Relaxed structures from a DFT study of Ag on Zn's site in ZnSe (F-43m)

They can include metastable forms and reference structures, such as a clean host or a free molecule. Learned potentials proposed many of the starting structures, and made any amorphous part.

A periodic cell (AgSe27Zn26, net moment 1 μB), relaxed in DD-RSH-CAM:
54
Lattice="-8.4998 0 8.4998 0 8.4998 8.4998 -8.4998 8.4998 0" pbc="T T T"
Zn -5.648 5.646 0.03
Zn -2.813 0.032 2.815
Zn -5.657 2.818 2.84
Zn -8.467 5.644 2.857
Se -9.902 9.916 4.245
Se -4.249 4.24 4.251
Se -7.072 7.083 4.251
Zn -0.032 5.645 5.643
Zn -5.685 0.032 5.683
Zn -2.843 2.817 5.659
Zn -8.517 2.857 5.668
Zn -11.329 5.679 5.671
Zn -5.665 5.67 5.667
Zn -8.493 8.499 5.663
Se -7.08 4.252 7.083
Se -9.914 7.088 7.086
Se -4.245 7.084 7.074
Se -12.758 9.915 7.098
Se -7.076 9.914 7.079
Se -9.921 12.721 7.078
Ag -8.496 0.014 8.5
Zn -11.327 2.854 8.48
Zn -5.671 2.856 8.52
Zn -2.85 5.648 8.468
Zn -8.499 5.669 8.5
Zn -11.338 8.5 8.506
Zn -5.661 8.499 8.493
Zn -8.499 11.322 8.5
Se -9.917 4.252 9.918
Se -12.753 7.084 9.927
Se -7.083 7.088 9.915
Se -9.922 9.914 9.922
Se -4.24 9.915 9.903
Se -7.076 12.722 9.922
Se -12.742 12.763 9.925
Se -15.523 9.977 9.984
Se -9.951 15.475 9.96
Zn -8.483 2.86 11.332
Zn -11.336 5.67 11.332
Zn -5.669 5.681 11.328
Zn -14.163 8.525 11.339
Zn -8.506 8.5 11.336
Zn -11.337 11.337 11.339
Se -9.926 7.082 12.749
Se -9.924 12.762 12.746
Se -12.748 9.921 12.751
Se -7.095 9.916 12.756
Se -15.572 12.762 12.755
Se -12.747 15.6 12.75
Zn -11.333 8.526 14.162
Zn -14.16 11.338 14.161
Se -9.973 9.975 15.52
Se -15.544 15.474 15.54
Se -12.753 12.761 15.576

A periodic cell (AgSe27Zn26, charge +1, net moment 2 μB), relaxed in DD-RSH-CAM:
54
Lattice="-8.4998 0 8.4998 0 8.4998 8.4998 -8.4998 8.4998 0" pbc="T T T"
Zn -2.841 2.841 0.008
Zn -5.638 5.658 0.042
Zn -5.665 2.848 2.835
Zn -0.024 2.845 2.845
Zn -2.829 5.654 2.832
Zn -2.862 0.064 2.859
Zn -8.46 5.655 2.865
Zn -5.622 8.47 2.879
Se -4.249 4.248 4.251
Se -7.076 7.079 4.268
Se -9.909 9.915 4.266
Zn -5.642 0.064 5.637
Zn -0.042 5.663 5.639
Zn -2.867 8.485 5.632
Zn -8.495 2.842 5.656
Zn -2.834 2.85 5.664
Zn -11.315 5.674 5.684
Zn -5.668 5.654 5.671
Zn -8.495 8.502 5.679
Zn -5.675 11.326 5.679
Se -7.092 4.239 7.087
Se -9.909 7.084 7.09
Se -4.264 7.083 7.077
Se -12.733 9.915 7.089
Se -7.088 9.915 7.09
Se -9.911 12.749 7.088
Ag -8.502 0.042 8.498
Zn -5.659 2.842 8.472
Zn -8.5 5.671 8.499
Zn -2.857 5.665 8.456
Zn -11.321 8.501 8.504
Zn -5.676 8.503 8.496
Zn -8.498 11.334 8.501
Se -9.911 4.239 9.908
Se -12.731 7.079 9.924
Se -7.091 7.086 9.909
Se -9.91 9.915 9.911
Se -4.262 9.919 9.908
Se -12.747 12.748 9.926
Se -7.085 12.748 9.915
Se -15.49 9.94 10.013
Se -9.982 15.517 9.997
Zn -5.686 5.68 11.313
Zn -8.503 8.504 11.324
Zn -11.32 11.326 11.325
Se -9.923 7.083 12.735
Se -12.75 9.939 12.749
Se -7.091 9.921 12.737
Se -9.926 12.752 12.745
Se -15.572 12.749 12.753
Se -12.749 15.564 12.75
Se -9.999 9.942 15.496
Se -15.505 15.517 15.514
Se -12.754 12.751 15.574
